Relaxed structures from a DFT study of Ru on Y's site in Y3Al5O12 (Ia-3d)

They can include metastable forms and reference structures, such as a clean host or a free molecule. Learned potentials proposed many of the starting structures, and made any amorphous part.

A periodic cell (Al40O96RuY23, charge +2, atomic moments summing to 0.9 μB), relaxed in r2SCAN:
160
Lattice="0 0 -12.0104 0 12.0104 0 12.0104 0 0" pbc="T T T"
Al 8.995 1.502 -11.993
Al 3.003 4.505 -11.994
Y 9.016 4.505 -12.008
Al 6.007 6.003 -12.007
Al 2.996 10.503 -11.958
Al 0.008 12.004 -12.009
Al 5.984 12.005 -12.005
O 5.363 1.772 -11.615
O 6.612 4.21 -11.636
O 0.613 7.817 -11.616
O 11.413 10.252 -11.645
O 7.774 0.368 -11.397
O 4.214 5.636 -11.38
O 10.233 6.375 -11.404
O 1.776 11.636 -11.232
O 9.651 2.608 -10.779
O 2.395 3.353 -10.776
O 8.423 8.646 -10.793
O 3.6 9.373 -10.765
Y 0.025 3.034 -10.527
Al 6.02 2.986 -10.51
Y 6.018 9 -10.508
Al 0.006 9.06 -10.515
O 0.37 5.39 -10.226
O 6.368 6.617 -10.209
O 5.601 11.401 -10.211
O 11.811 0.576 -10.11
O 3.21 1.114 -9.582
O 8.656 4.782 -9.604
O 2.599 7.248 -9.589
O 9.412 10.807 -9.616
O 7.24 2.389 -9.376
O 4.775 3.542 -9.387
O 10.845 8.421 -9.366
O 1.226 9.787 -9.383
Ru 1.501 0.021 -8.989
Al 4.479 -0.001 -9.007
Y 7.506 -0.001 -9.008
Al 3.006 3.002 -9.006
Al 9.03 2.997 -9.003
Al 1.489 6.004 -9.008
Y 4.496 6.006 -9.007
Al 7.517 6.004 -9.007
Y 10.512 6.007 -9.007
Al 2.995 9.01 -9.013
Al 9.028 9.012 -9.012
Al 10.534 12.008 -9.004
O 1.227 2.205 -8.628
O 10.849 3.587 -8.65
O 4.771 8.473 -8.629
O 7.239 9.62 -8.64
O 9.412 1.203 -8.399
O 2.597 4.758 -8.428
O 8.655 7.227 -8.41
O 3.204 10.903 -8.428
O 11.8 11.433 -7.889
O 5.601 0.607 -7.804
O 6.369 5.393 -7.805
O 0.371 6.619 -7.791
Al 0.003 2.947 -7.498
Y 6.02 3.011 -7.507
Y 0.025 8.979 -7.492
Al 6.018 9.024 -7.506
O 3.602 2.639 -7.252
O 8.424 3.363 -7.221
O 2.396 8.656 -7.237
O 9.649 9.402 -7.235
O 1.776 0.38 -6.804
O 10.234 5.634 -6.612
O 4.213 6.373 -6.636
O 7.773 11.642 -6.618
O 11.41 1.756 -6.368
O 0.614 4.19 -6.401
O 6.61 7.8 -6.38
O 5.363 10.238 -6.399
Al 3 1.509 -6.06
Al 5.984 0.004 -6.01
Al 12.007 0.001 -6.006
Y 8.992 1.5 -5.995
Y 3.005 4.502 -5.997
Al 9.018 4.504 -6.003
Al 0.003 5.997 -6.007
Al 6.007 6.007 -6.008
Al 3.002 7.504 -6.021
Y 9.017 7.505 -6.007
Y 2.978 10.491 -5.974
Al 8.993 10.507 -6.02
O 0.609 10.242 -5.653
O 6.589 1.785 -5.644
O 5.394 4.219 -5.641
O 11.418 7.803 -5.636
O 10.237 11.631 -5.464
O 4.164 0.357 -5.42
O 7.796 5.637 -5.409
O 1.79 6.369 -5.415
O 2.389 2.606 -4.817
O 9.619 3.366 -4.787
O 3.596 8.637 -4.801
O 8.401 9.381 -4.797
Al 5.995 3.004 -4.503
Y 12.008 3.01 -4.505
Al 0 9.023 -4.502
Y 5.997 9.009 -4.502
O 0.406 0.58 -4.25
O 11.648 5.394 -4.222
O 5.63 6.61 -4.222
O 6.357 11.414 -4.224
O 8.644 1.202 -3.614
O 3.365 4.784 -3.613
O 9.383 7.224 -3.609
O 2.633 10.791 -3.617
O 4.779 2.395 -3.373
O 7.217 3.598 -3.369
O 1.213 8.415 -3.368
O 10.8 9.637 -3.371
Y 4.501 -0.001 -3.001
Al 7.496 0 -3.002
Y 10.517 -0.001 -3.002
Al 3 3 -3.01
Al 9.006 2.999 -3
Y 1.501 6.004 -3.002
Al 4.5 6.003 -3.002
Y 7.507 6.004 -3.002
Al 10.513 6.004 -3.003
Al 3 9.008 -2.994
Al 9.006 9.01 -3.004
Al 1.513 12.009 -3.004
O 10.8 2.371 -2.634
O 1.213 3.592 -2.638
O 7.217 8.41 -2.635
O 4.779 9.614 -2.632
O 2.631 1.217 -2.388
O 9.383 4.785 -2.396
O 3.366 7.223 -2.393
O 8.645 10.808 -2.39
O 6.358 0.598 -1.78
O 5.63 5.397 -1.783
O 11.647 6.614 -1.784
O 0.403 11.429 -1.76
Al 0 2.985 -1.503
Y 5.997 3 -1.502
Al 5.996 9.005 -1.501
Y 12.009 8.999 -1.499
O 8.403 2.627 -1.206
O 3.595 3.372 -1.204
O 9.619 8.643 -1.217
O 2.389 9.401 -1.19
O 1.79 5.638 -0.591
O 7.796 6.372 -0.596
O 4.168 11.652 -0.586
O 10.242 0.378 -0.533
O 11.417 4.206 -0.37
O 5.394 7.79 -0.364
O 6.59 10.224 -0.361
O 0.606 1.77 -0.35
Y 2.977 1.515 -0.029
Al 0.003 6.013 0.001
Y 3.004 7.508 -0.007
Al 9.017 7.506 -0.002
Y 8.995 10.51 -0.007

A periodic cell (Al20O48RuY11, charge +1), relaxed in r2SCAN:
80
Lattice="6.0052 6.0052 -6.0052 6.0052 6.0052 6.0052 6.0052 -6.0052 -6.0052" pbc="T T T"
Al 12.011 0.007 -11.99
O 11.759 0.651 -10.131
Al 10.547 -0.001 -9.012
Al 9.031 2.997 -8.996
O 13.271 2.256 -8.631
O 9.404 1.203 -8.395
Al 12.03 2.941 -7.514
O 8.414 3.386 -7.197
O 7.778 -0.36 -6.606
O 6.617 -4.224 -6.374
O 11.401 1.757 -6.379
O 12.605 4.191 -6.392
Al 8.995 -1.501 -6.014
Y 9.004 1.505 -6.005
Y 15.006 4.498 -6.013
Al 11.99 5.989 -6.002
Al 8.993 4.504 -5.945
O 6.602 1.815 -5.622
O 10.232 -0.379 -5.438
O 13.783 6.364 -5.406
O 7.749 5.62 -5.255
O 8.401 -2.635 -4.787
O 14.42 2.617 -4.821
O 9.623 3.37 -4.761
Y 6.028 -2.992 -4.512
Y 12.02 2.997 -4.511
Al 6.024 3.068 -4.505
O 6.366 -0.593 -4.23
O 12.399 0.585 -4.237
O 11.619 5.389 -4.208
O 9.259 7.119 -3.659
O 8.623 1.233 -3.593
O 15.408 4.801 -3.622
O 4.835 2.421 -3.371
O 7.267 3.764 -3.387
O 13.243 8.407 -3.366
Y 4.506 -0.002 -3.006
Al 7.495 0.001 -3.004
Y 10.509 0 -3.006
Al 3.025 3.007 -3.02
Al 9.013 3.024 -2.996
Ru 7.511 5.987 -3.012
Al 10.475 6.005 -3.005
Y 13.514 6.006 -3.003
Al 9.007 8.986 -3.012
O 4.833 -2.419 -2.641
O 10.791 2.431 -2.626
O 13.243 3.604 -2.645
O 8.626 -1.228 -2.417
O 2.649 1.225 -2.413
O 9.266 4.881 -2.353
O 5.753 5.351 -1.886
O 6.363 0.593 -1.78
O 11.617 6.621 -1.8
Y 6.028 2.987 -1.496
Al 12.028 3.007 -1.505
Y 12.018 9.01 -1.501
O 8.4 2.633 -1.224
O 3.621 3.386 -1.222
O 9.621 8.637 -1.25
O 7.749 6.383 -0.761
O 4.175 -0.365 -0.585
O 10.232 0.378 -0.573
O 11.396 4.221 -0.387
Al 8.99 7.502 -0.068
Y 2.98 1.509 -0.016
Al 8.994 1.498 0.002
Y 8.987 4.495 0.011
Al 6.006 5.997 -0.026
Al 11.99 6.019 -0.007
O 5.39 1.782 0.383
O 6.616 4.221 0.365
O 11.398 10.254 0.363
O 10.18 6.369 0.581
O 9.625 2.616 1.216
Al 6.021 2.996 1.5
O 8.651 4.779 2.406
O 4.783 3.572 2.622
Al 7.522 6.005 2.999
O 6.393 5.419 4.231

A periodic cell (Al40O96RuY23, charge +2, atomic moments summing to 0.9 μB), relaxed in r2SCAN:
160
Lattice="0 0 -12.0104 0 12.0104 0 12.0104 0 0" pbc="T T T"
Al 9 1.501 -11.991
Al 3.002 4.503 -11.995
Y 9.015 4.506 -12.009
Al 6.006 6.005 -12.008
Al 2.996 10.505 -11.973
Al 5.986 12.007 -12.007
O 5.366 1.774 -11.612
O 6.616 4.212 -11.637
O 0.61 7.809 -11.625
O 11.416 10.248 -11.642
O 7.775 0.368 -11.396
O 4.215 5.635 -11.384
O 10.231 6.375 -11.406
O 1.783 11.64 -11.299
O 9.654 2.609 -10.777
O 2.391 3.357 -10.771
O 8.42 8.647 -10.793
O 3.595 9.377 -10.771
Y 0.024 3.041 -10.53
Al 6.025 2.99 -10.511
Al 0.006 9.047 -10.514
Y 6.011 9.006 -10.509
O 0.368 5.389 -10.229
O 6.367 6.62 -10.207
O 5.595 11.405 -10.21
O 11.841 0.585 -10.084
O 3.214 1.143 -9.57
O 8.657 4.784 -9.602
O 2.607 7.236 -9.595
O 9.418 10.809 -9.614
O 7.243 2.391 -9.375
O 4.784 3.556 -9.388
O 10.831 8.413 -9.37
O 1.218 9.724 -9.378
Al 4.473 0.012 -9.012
Y 7.506 0 -9.009
Al 3.025 3.014 -9.009
Al 9.031 2.997 -9.003
Al 1.488 6.003 -9.012
Y 4.497 6.01 -9.009
Al 7.517 6.006 -9.006
Y 10.51 6.013 -9.01
Al 2.97 9.007 -9.025
Al 9.026 9.012 -9.012
Al 10.54 12.009 -9
Ru 1.5 0.105 -8.901
O 1.224 2.196 -8.601
O 10.852 3.588 -8.65
O 4.76 8.49 -8.631
O 7.237 9.623 -8.641
O 9.414 1.204 -8.399
O 2.592 4.755 -8.427
O 8.652 7.228 -8.406
O 3.171 10.938 -8.424
O 11.798 11.451 -7.866
O 5.598 0.61 -7.804
O 6.37 5.395 -7.804
O 0.372 6.621 -7.794
Y 6.026 3.019 -7.506
Al 11.999 2.955 -7.483
Y 0.027 8.985 -7.5
Al 6.012 9.029 -7.508
O 3.61 2.648 -7.251
O 8.427 3.365 -7.22
O 2.4 8.662 -7.234
O 9.647 9.407 -7.235
O 1.777 0.406 -6.81
O 10.234 5.637 -6.614
O 4.213 6.374 -6.638
O 7.77 11.644 -6.618
O 11.402 1.758 -6.359
O 0.613 4.195 -6.397
O 6.605 7.805 -6.383
O 5.358 10.242 -6.4
Al 3.013 1.525 -6.054
Al 5.981 0.006 -6.011
Al 11.988 0 -5.993
Y 8.987 1.502 -5.99
Y 3.007 4.509 -5.995
Al 9.018 4.508 -6.003
Al 0.002 6.003 -6.009
Al 6.008 6.011 -6.008
Al 3.004 7.506 -6.023
Y 9.016 7.508 -6.008
Y 2.978 10.489 -5.967
Al 8.987 10.509 -6.019
O 0.61 10.248 -5.651
O 6.586 1.788 -5.644
O 5.395 4.223 -5.638
O 11.417 7.805 -5.639
O 10.229 11.631 -5.452
O 4.16 0.358 -5.421
O 7.796 5.642 -5.41
O 1.79 6.372 -5.416
O 2.389 2.612 -4.815
O 9.617 3.371 -4.786
O 3.598 8.638 -4.802
O 8.396 9.382 -4.797
Al 5.995 3.006 -4.501
Y 12.006 3.015 -4.5
Al -0.001 9.024 -4.505
Y 5.998 9.01 -4.503
O 0.409 0.582 -4.253
O 11.647 5.397 -4.224
O 5.63 6.612 -4.223
O 6.355 11.417 -4.224
O 8.643 1.205 -3.614
O 3.365 4.784 -3.612
O 9.381 7.226 -3.611
O 2.634 10.79 -3.62
O 4.778 2.395 -3.372
O 7.216 3.599 -3.367
O 1.213 8.415 -3.373
O 10.798 9.636 -3.373
Al 7.496 0.003 -3.003
Y 10.515 0.001 -2.998
Al 3 3 -3.006
Al 9.005 3.001 -2.998
Y 1.501 6.007 -3.002
Al 4.501 6.003 -3.003
Y 7.506 6.007 -3.003
Al 10.511 6.006 -3.006
Al 3.001 9.005 -2.995
Al 9.006 9.011 -3.003
Al 1.514 12.007 -3.005
Y 4.503 12.009 -2.996
O 10.799 2.372 -2.635
O 1.212 3.593 -2.637
O 7.218 8.412 -2.635
O 4.781 9.613 -2.634
O 2.63 1.215 -2.388
O 9.382 4.787 -2.397
O 3.366 7.221 -2.396
O 8.645 10.812 -2.389
O 6.361 0.603 -1.781
O 5.631 5.398 -1.783
O 11.646 6.613 -1.788
O 0.394 11.424 -1.773
Y 5.995 3 -1.5
Al 12.009 2.986 -1.503
Al 5.997 9.007 -1.501
Y 12.009 9 -1.501
O 8.407 2.627 -1.204
O 3.594 3.369 -1.204
O 9.619 8.645 -1.217
O 2.393 9.394 -1.201
O 1.789 5.635 -0.594
O 7.795 6.374 -0.597
O 4.182 11.649 -0.596
O 10.252 0.378 -0.52
O 11.414 4.207 -0.37
O 5.394 7.792 -0.363
O 6.593 10.226 -0.361
O 0.602 1.775 -0.348
Y 2.974 1.508 -0.023
Al 0.001 6.014 -0.004
Y 3.003 7.508 -0.009
Al 9.016 7.508 -0.002
Y 9.001 10.51 -0.003
Al 0.032 11.994 -0.001

A periodic cell (Al40O96RuY23, charge +2, atomic moments summing to 1 μB), relaxed in r2SCAN:
160
Lattice="0 0 -12.0104 0 12.0104 0 12.0104 0 0" pbc="T T T"
Al 9.004 1.499 -11.989
Al 3.002 4.501 -11.994
Al 6.006 6.005 -12.006
Al 3.002 10.504 -11.987
Al 5.991 12.007 -12.007
O 5.369 1.774 -11.61
O 6.614 4.213 -11.632
O 0.612 7.812 -11.624
O 11.415 10.248 -11.644
O 7.779 0.366 -11.394
O 4.214 5.632 -11.381
O 10.23 6.376 -11.404
O 1.785 11.635 -11.348
O 9.654 2.61 -10.774
O 2.39 3.355 -10.768
O 8.42 8.649 -10.791
O 3.591 9.38 -10.773
Y 0.025 3.043 -10.526
Al 6.025 2.99 -10.508
Al 0.007 9.05 -10.512
Y 6.011 9.006 -10.511
O 0.37 5.392 -10.226
O 6.368 6.622 -10.206
O 5.594 11.404 -10.207
O 11.855 0.584 -10.073
O 3.21 1.146 -9.568
O 8.657 4.786 -9.6
O 2.612 7.235 -9.592
O 9.42 10.812 -9.614
O 7.241 2.392 -9.371
O 4.785 3.558 -9.383
O 10.828 8.415 -9.371
O 1.217 9.727 -9.374
Al 4.471 0.017 -9.012
Y 7.506 0.002 -9.007
Al 10.542 0.001 -8.999
Al 3.026 3.016 -9.006
Al 9.03 2.997 -9.001
Al 1.491 6.003 -9.009
Y 4.506 6.011 -9.009
Al 7.516 6.008 -9.005
Y 10.513 6.018 -9.008
Al 2.966 9.008 -9.027
Al 9.025 9.015 -9.011
Ru 1.497 0.115 -8.866
O 1.223 2.197 -8.585
O 10.85 3.591 -8.645
O 4.756 8.497 -8.633
O 7.235 9.625 -8.641
O 9.415 1.205 -8.397
O 2.598 4.757 -8.424
O 8.651 7.23 -8.404
O 3.164 10.948 -8.415
O 11.796 11.462 -7.854
O 5.598 0.613 -7.805
O 6.372 5.395 -7.801
O 0.375 6.62 -7.791
Y 6.027 3.022 -7.501
Al 11.994 2.96 -7.477
Y 0.024 8.981 -7.504
Al 6.01 9.032 -7.509
O 3.612 2.651 -7.246
O 8.426 3.367 -7.218
O 2.4 8.664 -7.232
O 9.646 9.41 -7.233
O 1.776 0.412 -6.801
O 10.233 5.637 -6.61
O 4.213 6.377 -6.639
O 7.771 11.648 -6.617
O 11.399 1.763 -6.352
O 0.611 4.196 -6.391
O 6.603 7.806 -6.386
O 5.358 10.244 -6.397
Al 5.982 0.007 -6.011
Al 11.982 0.002 -5.983
Al 3.018 1.529 -6.047
Y 8.985 1.508 -5.985
Y 3.007 4.514 -5.989
Al 9.016 4.509 -5.999
Al 0.002 6.003 -6.006
Al 6.007 6.013 -6.007
Al 3.004 7.508 -6.022
Y 9.014 7.511 -6.005
Y 2.981 10.491 -5.957
Al 8.987 10.511 -6.017
O 0.608 10.249 -5.651
O 6.586 1.79 -5.641
O 5.395 4.225 -5.636
O 11.416 7.804 -5.638
O 4.163 0.362 -5.418
O 7.795 5.644 -5.409
O 1.79 6.374 -5.415
O 10.225 11.636 -5.446
O 2.389 2.616 -4.813
O 9.617 3.374 -4.782
O 3.6 8.637 -4.8
O 8.396 9.384 -4.796
Al 5.996 3.009 -4.499
Y 12.004 3.02 -4.492
Y 6.003 9.008 -4.503
Al 12.009 9.023 -4.504
O 0.404 0.586 -4.25
O 11.647 5.399 -4.22
O 5.631 6.612 -4.221
O 6.356 11.418 -4.224
O 8.64 1.209 -3.614
O 3.365 4.784 -3.611
O 9.381 7.226 -3.609
O 2.633 10.79 -3.617
O 4.78 2.397 -3.37
O 7.217 3.601 -3.365
O 1.213 8.413 -3.374
O 10.796 9.635 -3.375
Y 4.502 -0.001 -2.991
Al 7.497 0.004 -3.002
Y 10.505 -0.001 -2.996
Al 2.999 3 -3.003
Al 9.005 3.002 -2.995
Y 1.501 6.006 -3
Al 4.503 6.002 -3.002
Y 7.507 6.007 -2.999
Al 10.511 6.008 -3.002
Al 3.002 9.003 -2.995
Al 9.007 9.011 -3.003
Al 1.512 12.007 -3.006
O 10.798 2.372 -2.632
O 1.212 3.595 -2.633
O 7.219 8.412 -2.634
O 4.785 9.611 -2.634
O 2.627 1.215 -2.389
O 9.382 4.788 -2.393
O 3.367 7.218 -2.397
O 8.644 10.811 -2.389
O 6.365 0.607 -1.78
O 5.631 5.399 -1.782
O 11.647 6.614 -1.784
O 0.383 11.42 -1.784
Y 6 3.004 -1.496
Al 12.007 2.989 -1.5
Al 6 9.006 -1.499
Y 12.007 8.998 -1.504
O 8.409 2.624 -1.202
O 3.595 3.369 -1.203
O 9.619 8.644 -1.216
O 2.397 9.386 -1.206
O 1.789 5.635 -0.592
O 7.794 6.375 -0.594
O 4.197 11.645 -0.601
O 10.256 0.375 -0.517
O 11.412 4.21 -0.368
O 5.393 7.792 -0.363
O 6.597 10.225 -0.361
O 0.599 1.777 -0.347
Y 2.976 1.497 -0.022
Y 9.01 4.505 0
Al 0.001 6.015 0
Y 3.006 7.504 -0.009
Al 9.014 7.51 0
Y 9.004 10.508 -0.005
Al 0.041 11.99 -0.009

A periodic cell (Al20O48RuY11, atomic moments summing to 1 μB), relaxed in r2SCAN:
80
Lattice="6.0052 6.0052 -6.0052 6.0052 6.0052 6.0052 6.0052 -6.0052 -6.0052" pbc="T T T"
O 11.771 0.553 -10.19
Al 10.586 -0.007 -8.98
Al 14.968 2.997 -8.988
O 13.219 2.558 -8.626
O 9.421 1.207 -8.405
Al 12.002 3.026 -7.491
O 8.411 3.358 -7.219
O 7.793 -0.359 -6.617
O 6.625 -4.228 -6.363
O 11.409 1.792 -6.373
O 12.594 4.233 -6.335
Al 9.014 -1.492 -6.011
Y 9.026 1.496 -6.015
Al 9.049 4.47 -6.013
Y 15.005 4.519 -6.009
Al 11.997 6.013 -5.989
O 6.605 1.786 -5.647
O 10.241 -0.364 -5.427
O 7.796 5.558 -5.374
O 13.791 6.386 -5.393
O 8.409 -2.613 -4.798
O 14.431 2.668 -4.775
O 9.634 3.356 -4.785
Y 6.038 -3.006 -4.465
Al 5.969 2.994 -4.534
Y 12.02 2.995 -4.489
O 6.385 -0.601 -4.211
O 12.357 0.622 -4.185
O 11.609 5.422 -4.199
O 8.632 1.227 -3.603
O 15.418 4.808 -3.587
O 9.247 7.186 -3.638
O 4.807 2.403 -3.357
O 7.217 3.63 -3.442
O 13.229 8.394 -3.36
Ru 7.526 5.702 -3.311
Al 3.014 -3.002 -3.003
Y 4.502 -0.001 -3.001
Al 7.508 0 -2.989
Y 10.512 0.004 -3
Al 3.018 3.017 -2.994
Al 9.021 2.992 -3.006
Al 10.441 6.03 -3.007
Y 13.514 6.008 -3.001
O 4.772 -2.378 -2.618
O 10.791 2.423 -2.61
O 13.234 3.614 -2.621
O 8.67 -1.18 -2.377
O 2.637 1.224 -2.396
O 9.263 4.815 -2.448
O 6.372 0.604 -1.778
O 5.749 5.361 -1.806
O 11.601 6.607 -1.793
Y 6.018 3.026 -1.486
Al 12.021 3.008 -1.483
Y 11.997 8.995 -1.505
O 8.393 2.642 -1.223
O 3.617 3.374 -1.209
O 9.611 8.639 -1.209
O 4.203 -0.358 -0.599
O 10.232 0.39 -0.573
O 7.801 6.383 -0.463
O 11.399 4.223 -0.368
Al 11.999 -0.006 -0.006
Y 2.992 1.51 0.018
Al 9.001 1.518 0.008
Y 8.976 4.54 0
Al 6.05 6.02 -0.009
Al 12.002 6.003 0.003
Al 9.016 7.518 0.021
O 5.389 1.791 0.375
O 6.61 4.207 0.395
O 11.387 10.225 0.356
O 10.242 6.387 0.626
O 9.623 2.632 1.223
Al 6.002 2.993 1.512
O 8.63 4.793 2.402
O 4.773 3.571 2.64
Al 7.509 6.015 3.004
O 6.384 5.404 4.23

A periodic cell (Al20O48RuY11, charge +3, net moment 2 μB), relaxed in HSE06:
80
Lattice="6.0052 6.0052 -6.0052 6.0052 6.0052 6.0052 6.0052 -6.0052 -6.0052" pbc="T T T"
O 12.077 0.554 -9.894
Al 10.582 -0.045 -8.975
Al 9.042 2.941 -9.013
O 13.234 2.225 -8.494
O 9.447 1.158 -8.421
Al 11.923 2.98 -7.433
O 8.452 3.302 -7.247
O 7.768 -0.399 -6.627
O 6.553 -4.244 -6.364
O 12.607 4.181 -6.36
O 11.36 1.75 -6.327
Al 8.978 -1.541 -6.019
Y 8.967 1.467 -6.008
Al 9.027 4.464 -6.041
Y 15.032 4.504 -5.994
Al 11.999 5.976 -6.012
Al 11.939 -0.025 -5.915
O 6.573 1.76 -5.672
O 7.808 5.619 -5.599
O 10.207 -0.416 -5.426
O 13.802 6.342 -5.412
O 8.384 -2.681 -4.776
O 14.427 2.634 -4.804
O 9.568 3.362 -4.769
Y 6.034 -2.94 -4.556
Al 5.996 2.98 -4.522
Y 11.992 3.005 -4.484
O 6.348 -0.644 -4.244
O 12.4 0.584 -4.237
O 11.569 5.383 -4.2
O 8.637 1.129 -3.645
O 15.464 4.785 -3.61
O 9.12 7.165 -3.509
O 4.789 2.355 -3.382
O 7.203 3.495 -3.364
O 13.255 8.363 -3.391
Al 8.909 2.866 -3.068
Y 4.504 -0.009 -2.996
Al 7.482 -0.047 -3.026
Y 10.503 -0.027 -3.019
Al 3.019 2.979 -3.013
Al 10.444 6.021 -3.02
Y 13.516 5.979 -3.012
O 4.855 -2.444 -2.675
O 10.738 2.44 -2.651
Ru 7.506 6.308 -2.651
O 13.225 3.581 -2.643
O 8.619 -1.257 -2.418
O 2.626 1.187 -2.402
O 8.985 5.087 -2.378
O 6.387 0.586 -1.8
O 5.877 5.496 -1.79
O 11.584 6.588 -1.823
Y 6.041 2.902 -1.518
Al 11.984 2.981 -1.52
Y 12.051 8.978 -1.525
O 8.444 2.631 -1.221
O 3.635 3.371 -1.231
O 9.648 8.657 -1.24
O 7.782 6.488 -0.731
O 4.241 -0.405 -0.638
O 10.271 0.332 -0.576
O 11.35 4.204 -0.407
Y 2.97 1.451 -0.084
Al 9.031 1.463 -0.015
Al 11.982 5.991 -0.036
Al 9.096 7.56 0.002
Y 8.985 4.442 0.081
O 5.375 1.75 0.381
O 6.624 4.217 0.351
O 11.443 10.235 0.361
O 10.172 6.324 0.582
O 9.676 2.571 1.21
Al 6.035 2.964 1.478
O 8.672 4.746 2.374
O 4.8 3.537 2.6
Al 3.072 3.056 2.991
Al 7.534 5.964 2.967
O 6.358 5.333 4.114
Al 6.104 5.918 5.839

A periodic cell (Al20O48RuY11, charge +2, net moment 1 μB), relaxed in HSE06:
80
Lattice="6.0052 6.0052 -6.0052 6.0052 6.0052 6.0052 6.0052 -6.0052 -6.0052" pbc="T T T"
O 11.831 0.567 -10.098
Al 10.536 -0.002 -9.003
Al 9.03 2.998 -8.995
O 13.231 2.183 -8.637
O 9.405 1.202 -8.397
Al 12.008 2.937 -7.5
O 8.418 3.388 -7.191
O 7.78 -0.358 -6.603
O 6.609 -4.223 -6.358
O 11.405 1.755 -6.357
O 12.604 4.186 -6.393
Al 8.995 -1.498 -6.003
Al 12.01 0.001 -6.005
Y 8.995 1.506 -6.002
Y 15.003 4.502 -6.006
Al 6.019 6.001 -6.008
Al 11.992 5.993 -6.004
Al 9.008 4.502 -5.943
O 6.596 1.819 -5.623
O 10.231 -0.372 -5.435
O 13.786 6.363 -5.411
O 7.791 5.643 -5.209
O 8.403 -2.651 -4.781
O 14.422 2.617 -4.824
O 9.612 3.359 -4.76
Y 6.025 -2.967 -4.518
Y 12.023 3.003 -4.512
Al 6.007 3.068 -4.509
O 6.356 -0.605 -4.227
O 12.407 0.584 -4.236
O 11.616 5.395 -4.206
O 8.616 1.229 -3.59
O 15.411 4.803 -3.615
O 9.198 7.109 -3.566
O 4.837 2.42 -3.362
O 7.223 3.804 -3.37
O 13.242 8.412 -3.362
Al 9.01 -2.998 -3.002
Y 4.508 0.002 -3.003
Al 7.486 0.001 -3.005
Y 10.508 0.003 -3.004
Al 3.023 3.007 -3.017
Al 8.997 3.005 -3.009
Ru 7.508 6.032 -2.983
Al 10.485 6.005 -3.004
Y 13.515 6.006 -3.005
O 4.842 -2.423 -2.648
O 10.784 2.437 -2.635
O 13.239 3.599 -2.648
O 8.616 -1.229 -2.419
O 2.653 1.222 -2.399
O 9.193 4.91 -2.432
O 5.812 5.438 -1.893
O 6.358 0.606 -1.783
O 11.617 6.617 -1.803
Y 6.026 2.973 -1.493
Al 12.022 3.001 -1.508
Y 12.027 9.011 -1.499
O 8.405 2.65 -1.223
O 3.63 3.393 -1.214
O 9.614 8.658 -1.249
O 7.789 6.379 -0.823
O 4.173 -0.356 -0.585
O 10.238 0.372 -0.566
O 11.382 4.216 -0.392
Al 9.012 7.515 -0.068
Y 2.986 1.513 -0.034
Al 8.998 1.498 -0.003
Y 8.989 4.49 0.031
Al 11.991 6.02 -0.007
O 5.378 1.791 0.388
O 6.614 4.228 0.352
O 11.409 10.255 0.351
O 10.173 6.361 0.578
O 9.64 2.614 1.211
Al 6.02 3.005 1.503
O 8.662 4.783 2.397
O 4.784 3.572 2.63
Al 7.53 6.004 3
O 6.4 5.422 4.228

A periodic cell (Al20O48RuY11, charge +1), relaxed in HSE06:
80
Lattice="6.0052 6.0052 -6.0052 6.0052 6.0052 6.0052 6.0052 -6.0052 -6.0052" pbc="T T T"
O 11.8 0.593 -10.167
Al 10.573 0.005 -9.02
Al 14.954 3.015 -8.987
O 13.222 2.454 -8.637
O 9.42 1.199 -8.404
Al 12.008 3.001 -7.501
O 8.408 3.371 -7.2
O 7.792 -0.354 -6.609
O 6.63 -4.228 -6.365
O 11.417 1.773 -6.378
O 12.59 4.22 -6.351
Al 9.014 -1.494 -6.013
Y 9.023 1.499 -6.022
Al 9.025 4.475 -5.969
Y 14.996 4.512 -6.011
Al 11.987 6.003 -5.987
O 6.605 1.809 -5.639
O 10.256 -0.365 -5.465
O 13.786 6.377 -5.396
O 7.762 5.56 -5.244
O 8.423 -2.634 -4.796
O 14.433 2.654 -4.794
O 9.637 3.35 -4.773
Y 6.034 -2.992 -4.482
Al 5.99 3.039 -4.535
Y 12.03 2.997 -4.501
O 6.375 -0.598 -4.214
O 12.373 0.609 -4.194
O 11.61 5.406 -4.194
O 9.151 7.045 -3.655
O 8.627 1.233 -3.601
O 15.417 4.815 -3.605
O 4.844 2.424 -3.357
O 7.252 3.761 -3.444
O 13.227 8.407 -3.356
Ru 7.51 5.79 -3.209
Al 3.016 -2.999 -2.999
Y 4.506 -0.005 -3.008
Al 7.497 0.01 -2.993
Y 10.51 0.01 -2.996
Al 3.029 3.021 -3.007
Al 9.033 2.996 -3.002
Al 10.447 5.996 -3
Y 13.514 6.008 -3.002
O 4.791 -2.386 -2.631
O 10.799 2.426 -2.62
O 13.24 3.611 -2.635
O 8.654 -1.182 -2.391
O 2.656 1.226 -2.401
O 9.225 4.841 -2.415
O 5.858 5.348 -1.962
O 6.355 0.605 -1.778
O 11.599 6.611 -1.805
Y 6.031 2.983 -1.485
Al 12.03 3.008 -1.491
Y 11.998 8.994 -1.504
O 8.388 2.642 -1.228
O 3.635 3.383 -1.215
O 9.604 8.641 -1.233
O 4.165 -0.351 -0.578
O 10.225 0.386 -0.572
O 7.798 6.376 -0.582
O 11.399 4.218 -0.375
Al 11.99 0.004 -0.003
Y 2.979 1.518 -0.019
Al 8.992 1.513 0.005
Y 8.982 4.522 0.007
Al 6.064 6.027 0.001
Al 11.999 6.01 0.001
Al 9.008 7.513 -0.013
O 11.383 10.242 0.348
O 5.375 1.79 0.382
O 6.597 4.213 0.366
O 10.217 6.376 0.61
O 9.622 2.63 1.215
Al 6.002 2.999 1.508
O 8.64 4.796 2.401
O 4.76 3.549 2.637
Al 7.519 6.016 3.01
O 6.389 5.414 4.235
